Relaxed structures: InGaSb2

The amount of Te in InGaSb2 was varied, by putting it in place of one Sb atom (next to 3 Ga and 1 In) in cells of 36, 16 and 8 atoms. In each cell the atoms and the lattice relaxed.

Te substituting for Sb (next to 3 Ga and 1 In) in InGaSb2 (P3m1), 5.56% Te, relaxed in PBEsol (VASP):
{"group": "R3m", "cell": {"a": 13.462, "c": 21.976}, "sites": [["Ga", "9b", 0.2173, 0.4346, 0.3335], ["Ga", "9b", 0.2211, 0.1105, 0.3339], ["Ga", "9b", 0.2214, 0.1107, 0.9998], ["In", "3a", 0, 0, 0.1653], ["In", "3a", 0, 0, 0.4998], ["In", "3a", 0, 0, 0.8365], ["In", "18c", 0.0001, 0.3322, 0.1663], ["Sb", "3a", 0, 0, 0.0366], ["Sb", "3a", 0, 0, 0.3712], ["Sb", "9b", 0.2211, 0.1106, 0.2128], ["Sb", "9b", 0.2213, 0.4426, 0.5449], ["Sb", "9b", 0.2219, 0.111, 0.5461], ["Sb", "18c", 0.0009, 0.3356, 0.7043], ["Te", "3a", 0, 0, 0.7035]]}

Te substituting for Sb (next to 3 Ga and 1 In) in InGaSb2 (P3m1), 12.5% Te, relaxed in PBEsol (VASP):
16
Lattice="-4.5142 -0.0045 -7.3349 4.5142 -0.0045 -7.3349 4.5142 -7.7619 -0.0049" pbc="T T T"
Sb 2.248 -6.465 -12.01
Sb 0 -2.621 -12.005
In 0 -0.01 -11.07
In 2.263 -3.876 -10.984
Sb 2.265 -3.872 -8.166
Te 0 -0.006 -8.162
Ga 2.173 -6.435 -7.335
Ga 6.855 -6.435 -7.335
Ga 0 -2.694 -7.324
Ga 4.514 -2.598 -7.341
Sb 2.267 -6.461 -4.675
Sb 0 -2.593 -4.675
In 4.514 -7.763 -3.664
In 2.251 -3.871 -3.649
Sb 2.25 -3.867 -0.831
Sb 0 -0.009 -0.834

Te substituting for Sb (next to 3 Ga and 1 In) in InGaSb2 (P3m1), 25% Te, relaxed in PBEsol (VASP):
8
Lattice="4.5695 0 0 -2.2848 3.9573 0 0 0 14.3662" pbc="T T T"
Sb 2.285 1.319 2.669
In 0 0 3.557
Te 0 0 6.409
Ga 2.285 1.319 7.121
Sb 2.285 1.319 9.795
In 0 0 10.754
Sb 0 0 13.595
Ga 2.285 1.319 14.338
